Relaxed structures: LaCo2Si2

In LaCo2Si2, one Co atom in 10 was replaced by Ni or Pt. All runs used one cell of 25 atoms, in which the atoms and the lattice relaxed.

Ni substituting for Co in LaCo2Si2 (I4/mmm), 1 in 10, spin-polarized, relaxed in r2SCAN (VASP):
{"group": "I-4", "cell": {"a": 9.047, "c": 9.909}, "sites": [["Co", "2c", 0, 0.5, 0.25], ["Co", "8g", 0.0998, 0.7991, 0.2496], ["Co", "8g", 0.0999, 0.7986, 0.7506], ["La", "2a", 0, 0, 0], ["La", "8g", 0.0994, 0.2989, 0.4997], ["Ni", "2d", 0, 0.5, 0.75], ["Si", "4e", 0, 0, 0.354], ["Si", "8g", 0.1, 0.3001, 0.1427], ["Si", "8g", 0.1012, 0.2978, 0.8594]]}

Ni substituting for Co in LaCo2Si2 (I4/mmm), 1 in 10, spin-polarized, relaxed in PBEsol (VASP):
{"group": "I-4", "cell": {"a": 8.82, "c": 10.032}, "sites": [["Co", "2c", 0, 0.5, 0.25], ["Co", "8g", 0.0999, 0.8006, 0.7501], ["Co", "8g", 0.101, 0.7994, 0.2501], ["La", "2a", 0, 0, 0], ["La", "8g", 0.0996, 0.2995, 0.5], ["Ni", "2d", 0, 0.5, 0.75], ["Si", "4e", 0, 0, 0.3619], ["Si", "8g", 0.0994, 0.2996, 0.1372], ["Si", "8g", 0.101, 0.2985, 0.8635]]}

Pt substituting for Co in LaCo2Si2 (I4/mmm), 1 in 10, relaxed in r2SCAN (VASP):
{"group": "I-4", "cell": {"a": 8.868, "c": 10.31}, "sites": [["Co", "2c", 0, 0.5, 0.25], ["Co", "8g", 0.0985, 0.7987, 0.2497], ["Co", "8g", 0.1004, 0.7987, 0.7508], ["La", "2a", 0, 0, 0], ["La", "8g", 0.0981, 0.2972, 0.4985], ["Pt", "2d", 0, 0.5, 0.75], ["Si", "4e", 0, 0, 0.3551], ["Si", "8g", 0.1007, 0.3003, 0.1395], ["Si", "8g", 0.1045, 0.2904, 0.8667]]}

Pt substituting for Co in LaCo2Si2 (I4/mmm), 1 in 10, relaxed in PBEsol (VASP):
{"group": "I-4", "cell": {"a": 8.836, "c": 10.119}, "sites": [["Co", "2c", 0, 0.5, 0.25], ["Co", "8g", 0.0985, 0.7987, 0.2501], ["Co", "8g", 0.1001, 0.7982, 0.7504], ["La", "2a", 0, 0, 0], ["La", "8g", 0.098, 0.2975, 0.4985], ["Pt", "2d", 0, 0.5, 0.75], ["Si", "4e", 0, 0, 0.3583], ["Si", "8g", 0.1006, 0.2998, 0.1372], ["Si", "8g", 0.1045, 0.2902, 0.8694]]}
